Computed properties of RuAuAg2 (Pmm2)

This crystal was derived from IrAuAg2 (Pmm2; itself made from PtAu by substitution) by replacing Ir by Ru.

Method
VASP relaxed the cell in PBE, with PBE PAW potentials (Ru_pv, Ag, Au), a 450 eV cutoff, Gaussian smearing of 0.1 eV. That geometry also served for LAK (VASP). A copy was also relaxed with the machine-learned potential PET-OMat-S and PBEsol (GPAW).

Computing times, on virtual CPUs of a shared server
Method | k-points | One run
PBE (VASP) | 13×8×7 | not given
PBEsol (GPAW) | 13×8×7 | 2.3 min on 2 CPUs
LAK (VASP) | 13×8×7 | not given
PET-OMat-S | n/a | under 1 s on 1 CPU
One run is the wall time to compute the 4-atom cell from scratch, at fixed geometry with those k-points, plus any analysis of its bands, orbitals and charges, which differs between methods.

A machine-learned potential finds that this structure, once disturbed, distorts and gains at least 6 meV per atom. The density of states is a broadened average over interpolated bands, and can be 20% or more from the value at the Fermi level itself. The Fermi velocity is from interpolated bands, which at times puts it 10 to 20% too low.

Properties
Property | PBE | PET-OMat-S | LAK | PBEsol
Formation energy (eV/atom) | 0.343 | 0.342 | n/a | 0.351
Volume per atom (Å³) | 16.74 | 16.71 | n/a | 15.96
Bulk modulus (GPa) | n/a | 136 | n/a | n/a
Density of states at E_F (states/eV per atom) | 0.73 | n/a | 0.61 | 0.72
Mean Fermi velocity (10⁵ m/s) | 3.6 | n/a | 4.1 | 3.5

It has no band gap in PBE, and the states at the Fermi level are mainly Ru d.

Stability
At 0 K, PET-OMat-S finds it unstable, with imaginary vibration in a supercell of 64 atoms (down to 86i cm⁻¹). In PBE it is unstable against its elements.

Structure
data_RuAuAg2
_symmetry_space_group_name_H-M 'Pmm2'
_symmetry_Int_Tables_number 25
_cell_length_a 2.733
_cell_length_b 4.811
_cell_length_c 5.093
_cell_angle_alpha 90
_cell_angle_beta 90
_cell_angle_gamma 90
loop_
_atom_site_label
_atom_site_fract_x
_atom_site_fract_y
_atom_site_fract_z
Ag1 0 0 0.6572
Ag2 0.5 0.5 0.5074
Ru1 0.5 0 0.1497
Au1 0 0.5 0.0191